Relaxed structures: BiSb3Se4Te2

One point defect at a time was put into a sheet of BiSb3Se4Te2: Se vacancy (site 1 of 4); Se vacancy (site 2 of 4); Se vacancy (site 3 of 4). The perfect cell has 20 atoms. Its lattice was held, and the atoms relaxed.

A neutral Se vacancy (site 1 of 4) in a sheet of BiSb3Se4Te2, 20-atom cell, relaxed in PBEsol (VASP):
19
Lattice="4.1038 7.1217 0 -8.2075 0 0 0 0 20.2057" pbc="T T F"
Se -6.188 1.264 6.541
Se -2.02 1.264 6.541
Se 0 4.626 6.524
Se -4.104 4.655 6.533
Sb -4.104 2.387 7.972
Sb 0 2.376 8.075
Bi -2.036 5.926 8.062
Bi 2.036 5.926 8.062
Te -6.129 3.531 10.129
Te -2.078 3.531 10.129
Te -4.104 7.119 10.169
Te -4.104 0.035 10.268
Sb 0 4.765 12.051
Sb -6.232 1.211 12.229
Sb -1.975 1.211 12.229
Sb -4.104 4.75 12.179
Se -4.104 2.333 13.634
Se -2.03 5.964 13.606
Se 2.03 5.964 13.606

A neutral Se vacancy (site 2 of 4) in a sheet of BiSb3Se4Te2, 20-atom cell, relaxed in PBEsol (VASP):
19
Lattice="4.1038 7.1217 0 -8.2075 0 0 0 0 20.2057" pbc="T T F"
Se -2.052 1.259 6.544
Se -4.117 4.684 6.521
Se 0.013 4.684 6.521
Se -6.156 1.272 6.569
Sb -4.103 2.4 8.001
Sb -0.001 2.4 8.001
Bi -2.052 5.903 8.077
Bi 2.052 5.938 8.104
Te -6.156 3.52 10.123
Te -4.117 0.048 10.16
Te 0.013 0.048 10.16
Te -2.052 3.529 10.243
Sb -4.132 4.782 12.084
Sb 0.028 4.782 12.084
Sb -2.052 1.068 12.246
Sb -6.156 1.186 12.278
Se -4.059 2.382 13.63
Se -0.044 2.382 13.63
Se -2.052 5.9 13.601

A neutral Se vacancy (site 3 of 4) in a sheet of BiSb3Se4Te2, 20-atom cell, relaxed in PBEsol (VASP):
19
Lattice="4.1038 7.1217 0 -8.2075 0 0 0 0 20.2057" pbc="T T F"
Se -4.104 4.699 6.539
Se -6.182 1.246 6.591
Se -2.026 1.246 6.591
Sb -4.104 2.401 7.927
Bi -1.923 5.869 8.092
Bi 1.923 5.869 8.092
Sb 0 2.426 8.152
Te 0 0.002 10.052
Te -6.128 3.532 10.147
Te -2.079 3.532 10.147
Te -4.104 0.069 10.165
Sb 0 4.766 12.058
Sb -6.193 1.171 12.229
Sb -2.015 1.171 12.229
Sb -4.104 4.759 12.199
Se -4.104 2.383 13.636
Se -2.042 5.936 13.643
Se 2.042 5.936 13.643
Se 0 2.413 13.653
